Crystal record: CoIrTi2CuAl5 (Pm)

CoIrTi2CuAl5 was built from Ir2Ni2CuAl5 (Pm; itself made from NiAl by substitution) by replacing 50% of the Ir by Co in an ordered pattern, then replacing Ni by Ti.

The geometry is from PBEsol (VASP, 500 eV cutoff) under symmetry constraints. Values from the machine-learned potential SevenNet-0 follow a separate relaxation.

Computing times, on virtual CPUs of a shared server
Method | k-points | One run
PBEsol (VASP) | 5×11×5 | 2.4 min on 2 CPUs
revTPSS (VASP) | 5×11×5 | 6.7 min on 4 CPUs
SevenNet-0 | n/a | under 1 s on 1 CPU
One run is the wall time to compute the 10-atom cell from scratch, at fixed geometry with those k-points, plus any analysis of its bands, orbitals and charges, which differs between methods.

The density of states is a broadened average over interpolated bands, and can be 20% or more from the value at the Fermi level itself. The properties listed below are for a state with no moment on Co.

Property | Method and value
Formation energy (eV/atom) | PBEsol gives −0.488, SevenNet-0 gives −0.559
Volume per atom (Å³) | PBEsol gives 13.83, SevenNet-0 gives 14.26
Bulk modulus (GPa) | SevenNet-0 gives 144
Density of states at E_F (states/eV per atom) | PBEsol gives 0.52

It has no band gap in PBEsol.

At 0 K, SevenNet-0 finds no imaginary vibration in a supercell of 80 atoms.

{"space_group": "Pm (No. 6)", "abc_angstrom": [6.669, 2.89, 7.229], "angles": [90, 97.02, 90], "sites": [["Al", "1b", 0.9003, 0.5, 0.7054], ["Al", "1b", 0.1193, 0.5, 0.2799], ["Al", "1b", 0.2781, 0.5, 0.9319], ["Al", "1b", 0.5232, 0.5, 0.4628], ["Al", "1b", 0.6788, 0.5, 0.1212], ["Ti", "1a", 0.2207, 0, 0.6004], ["Ti", "1a", 0.5822, 0, 0.7976], ["Cu", "1a", 0.966, 0, 0.0025], ["Co", "1a", 0.3948, 0, 0.1968], ["Ir", "1a", 0.8365, 0, 0.4015]]}